Relaxed structures: Mn2Fe3Ga3

One point defect at a time was put into Mn2Fe3Ga3: Fe vacancy (site 1 of 3); Fe vacancy (site 2 of 3); C interstitial. The perfect cell has 32 atoms. Its lattice was held, and the atoms relaxed.

Mn2Fe3Ga3 (Pmmm), spin-polarized, relaxed in PBEsol:
{"group": "Pmmm", "cell": {"a": 3.585, "b": 3.639, "c": 7.445}, "sites": [["Fe", "1a", 0, 0, 0], ["Fe", "1c", 0, 0, 0.5], ["Fe", "1f", 0.5, 0.5, 0], ["Ga", "1h", 0.5, 0.5, 0.5], ["Ga", "2s", 0.5, 0, 0.2361], ["Mn", "2r", 0, 0.5, 0.2488]]}

Mn2Fe3Ga3 (Pmmm), spin-polarized, relaxed in r2SCAN+rVV10:
{"group": "Pmmm", "cell": {"a": 3.631, "b": 3.669, "c": 7.671}, "sites": [["Fe", "1b", 0.5, 0, 0], ["Fe", "1d", 0.5, 0, 0.5], ["Fe", "1e", 0, 0.5, 0], ["Ga", "1g", 0, 0.5, 0.5], ["Ga", "2t", 0.5, 0.5, 0.2377], ["Mn", "2q", 0, 0, 0.251]]}

A neutral Fe vacancy (site 1 of 3) in Mn2Fe3Ga3 (Pmmm), 32-atom cell, spin-polarized, relaxed in r2SCAN:
{"group": "Fmmm", "cell": {"a": 7.287, "b": 14.757, "c": 15.428}, "sites": [["Fe", "4a", 0, 0, 0], ["Fe", "8h", 0, 0.249, 0.5], ["Fe", "16k", 0.25, 0.1245, 0.25], ["Fe", "16o", 0.25, 0.125, 0], ["Ga", "8c", 0, 0.25, 0.25], ["Ga", "8i", 0, 0, 0.2502], ["Ga", "16j", 0.25, 0.25, 0.1191], ["Ga", "16n", 0.2469, 0, 0.3839], ["Mn", "16m", 0, 0.1248, 0.1251], ["Mn", "16m", 0, 0.1249, 0.3754]]}

A neutral Fe vacancy (site 1 of 3) in Mn2Fe3Ga3 (Pmmm), 32-atom cell, spin-polarized, relaxed in PBEsol:
{"group": "Fmmm", "cell": {"a": 7.278, "b": 14.339, "c": 14.889}, "sites": [["Fe", "4a", 0, 0, 0], ["Fe", "8h", 0, 0.2484, 0.5], ["Fe", "16k", 0.25, 0.1252, 0.25], ["Fe", "16o", 0.2462, 0.1249, 0], ["Ga", "8c", 0, 0.25, 0.25], ["Ga", "8i", 0, 0, 0.2496], ["Ga", "16j", 0.25, 0.25, 0.1178], ["Ga", "16n", 0.246, 0, 0.3846], ["Mn", "16m", 0, 0.1244, 0.1245], ["Mn", "16m", 0, 0.1247, 0.3769]]}

A neutral Fe vacancy (site 1 of 3) in Mn2Fe3Ga3 (Pmmm), 32-atom cell, spin-polarized, relaxed in r2SCAN+rVV10:
{"group": "Fmmm", "cell": {"a": 7.261, "b": 14.676, "c": 15.342}, "sites": [["Fe", "4b", 0, 0, 0.5], ["Fe", "8h", 0, 0.2494, 0], ["Fe", "16k", 0.25, 0.1243, 0.25], ["Fe", "16o", 0.2497, 0.125, 0], ["Ga", "8c", 0, 0.25, 0.25], ["Ga", "8i", 0, 0, 0.2499], ["Ga", "16j", 0.25, 0.25, 0.1193], ["Ga", "16n", 0.2464, 0, 0.1162], ["Mn", "16m", 0, 0.1246, 0.3748], ["Mn", "16m", 0, 0.1249, 0.1246]]}

A neutral Fe vacancy (site 2 of 3) in Mn2Fe3Ga3 (Pmmm), 32-atom cell, spin-polarized, relaxed in r2SCAN:
{"group": "Fmmm", "cell": {"a": 7.287, "b": 14.757, "c": 15.428}, "sites": [["Fe", "4a", 0, 0, 0], ["Fe", "8c", 0, 0.25, 0.25], ["Fe", "8h", 0, 0.2475, 0.5], ["Fe", "8i", 0, 0, 0.2516], ["Fe", "16o", 0.2493, 0.1257, 0], ["Ga", "16k", 0.25, 0.1254, 0.25], ["Ga", "16m", 0, 0.124, 0.3822], ["Ga", "16m", 0, 0.1248, 0.1187], ["Mn", "16j", 0.25, 0.25, 0.1243], ["Mn", "16n", 0.2475, 0, 0.3759]]}

A neutral Fe vacancy (site 2 of 3) in Mn2Fe3Ga3 (Pmmm), 32-atom cell, spin-polarized, relaxed in PBEsol:
{"group": "Fmmm", "cell": {"a": 7.278, "b": 14.339, "c": 14.889}, "sites": [["Fe", "4a", 0, 0, 0], ["Fe", "8c", 0, 0.25, 0.25], ["Fe", "8h", 0, 0.2463, 0.5], ["Fe", "8i", 0, 0, 0.2544], ["Fe", "16o", 0.2463, 0.1244, 0], ["Ga", "16k", 0.25, 0.1256, 0.25], ["Ga", "16m", 0, 0.1187, 0.3864], ["Ga", "16m", 0, 0.1265, 0.1181], ["Mn", "16j", 0.25, 0.25, 0.1237], ["Mn", "16n", 0.2415, 0, 0.1247]]}

A neutral Fe vacancy (site 2 of 3) in Mn2Fe3Ga3 (Pmmm), 32-atom cell, spin-polarized, relaxed in r2SCAN+rVV10:
{"group": "Fmmm", "cell": {"a": 7.261, "b": 14.676, "c": 15.342}, "sites": [["Fe", "4a", 0, 0, 0], ["Fe", "8c", 0, 0.25, 0.25], ["Fe", "8h", 0, 0.2477, 0.5], ["Fe", "8i", 0, 0, 0.2514], ["Fe", "16o", 0.2498, 0.1252, 0], ["Ga", "16k", 0.25, 0.1255, 0.25], ["Ga", "16m", 0, 0.1239, 0.3821], ["Ga", "16m", 0, 0.1249, 0.1188], ["Mn", "16j", 0.25, 0.25, 0.1242], ["Mn", "16n", 0.2477, 0, 0.3756]]}

A neutral C interstitial in Mn2Fe3Ga3 (Pmmm), 32-atom cell, spin-polarized, relaxed in r2SCAN:
{"group": "Fmmm", "cell": {"a": 7.287, "b": 14.757, "c": 15.428}, "sites": [["C", "4a", 0, 0, 0], ["Fe", "8d", 0.25, 0, 0.25], ["Fe", "8e", 0.25, 0.25, 0], ["Fe", "8f", 0.25, 0.25, 0.25], ["Fe", "8g", 0.2311, 0, 0.5], ["Fe", "8h", 0, 0.1271, 0.5], ["Fe", "8h", 0, 0.1313, 0], ["Ga", "16m", 0, 0.1249, 0.25], ["Ga", "32p", 0.2481, 0.1263, 0.3801], ["Mn", "8i", 0, 0, 0.1263], ["Mn", "8i", 0, 0, 0.3737], ["Mn", "16m", 0, 0.2491, 0.1267]]}

A neutral C interstitial in Mn2Fe3Ga3 (Pmmm), 32-atom cell, spin-polarized, relaxed in PBEsol:
{"group": "Fmmm", "cell": {"a": 7.278, "b": 14.339, "c": 14.889}, "sites": [["C", "4a", 0, 0, 0], ["Fe", "8d", 0.25, 0, 0.25], ["Fe", "8e", 0.25, 0.25, 0], ["Fe", "8f", 0.25, 0.25, 0.25], ["Fe", "8g", 0.2382, 0, 0.5], ["Fe", "8h", 0, 0.1256, 0.5], ["Fe", "8h", 0, 0.1325, 0], ["Ga", "16m", 0, 0.1254, 0.2505], ["Ga", "32p", 0.2495, 0.1256, 0.3814], ["Mn", "8i", 0, 0, 0.1273], ["Mn", "8i", 0, 0, 0.3763], ["Mn", "16m", 0, 0.2494, 0.3752]]}

A neutral C interstitial in Mn2Fe3Ga3 (Pmmm), 32-atom cell, spin-polarized, relaxed in r2SCAN+rVV10:
{"group": "Fmmm", "cell": {"a": 7.261, "b": 14.676, "c": 15.342}, "sites": [["C", "4b", 0, 0, 0.5], ["Fe", "8d", 0.25, 0, 0.25], ["Fe", "8e", 0.25, 0.25, 0], ["Fe", "8f", 0.25, 0.25, 0.25], ["Fe", "8g", 0.2312, 0, 0], ["Fe", "8h", 0, 0.1272, 0], ["Fe", "8h", 0, 0.1318, 0.5], ["Ga", "16m", 0, 0.1252, 0.25], ["Ga", "32p", 0.2483, 0.1264, 0.1202], ["Mn", "8i", 0, 0, 0.1262], ["Mn", "8i", 0, 0, 0.3735], ["Mn", "16m", 0, 0.2493, 0.3731]]}
